Cs2Pb2Cl3I3 (P-4m2)

The starting structure is that of CsPbI3 (Pm-3m), with half of the I replaced by Cl in one ordered arrangement.

How was it computed?
We optimised the atoms and lattice with plane-wave PBE in Quantum ESPRESSO, keeping the symmetry. We then ran the hybrid HSE06@PBE (GPAW) on the result. For comparison we relaxed it with the machine-learned potential PET-MAD-S 1.6.

Computing times, on virtual CPUs of a shared server
Method | k-points | One run
PBE (Quantum ESPRESSO) | 4×4×2 | 3.3 min on 1 CPU
SCAN (VASP) | 4×4×2 | not given
HSE06@PBE (GPAW) | 3×3×1 | not given
PET-MAD-S 1.6 | n/a | under 1 s on 1 CPU
One run is the wall time to compute the 10-atom cell from scratch, at fixed geometry with those k-points, plus any analysis of its bands, orbitals and charges, which differs between methods.

A machine-learned potential finds that this structure, once disturbed, distorts and gains at least 38 meV per atom. The HSE06@PBE k-mesh misses a band edge, which was reached by a step of 0.57 eV along the PBE bands. Spin-orbit coupling is left out of the properties listed below, though the crystal holds I and Pb. The formation energy's elemental references include the I2 molecule. A review of the runs doubts the band gap from HSE06@PBE (GPAW), as the step to a band edge, which was taken from another method's bands, may not hold here.

What does the calculation predict?
Property | Method and value
Band gap (eV) | PBE gives 1.89, HSE06@PBE gives 2.57
Formation energy (eV/atom) | PBE gives −1.319, PET-MAD-S 1.6 gives −1.510
Volume per atom (Å³) | PBE gives 45.43, PET-MAD-S 1.6 gives 44.11
Harmonic-mean electron mass (m_e) | PBE gives 0.501

In PBE the gap is direct; the valence edge is mainly I p, Pb s and Cl p; the conduction edge is mainly Pb p.

What is known of its stability?
At 0 K, PET-MAD-S 1.6 finds it unstable, with imaginary vibration at the zone centre (down to 72i cm⁻¹).

Where are the atoms?
{"space_group": "P-4m2 (No. 115)", "abc_angstrom": [6.091, 6.091, 12.243], "angles": [90, 90, 90], "sites": [["Cl", "2g", 0.5, 0, 0.2905], ["Cl", "1d", 0, 0, 0.5], ["I", "2g", 0, 0.5, 0.2333], ["I", "1a", 0, 0, 0], ["Cs", "1b", 0.5, 0.5, 0], ["Cs", "1c", 0.5, 0.5, 0.5], ["Pb", "2e", 0, 0, 0.2706]]}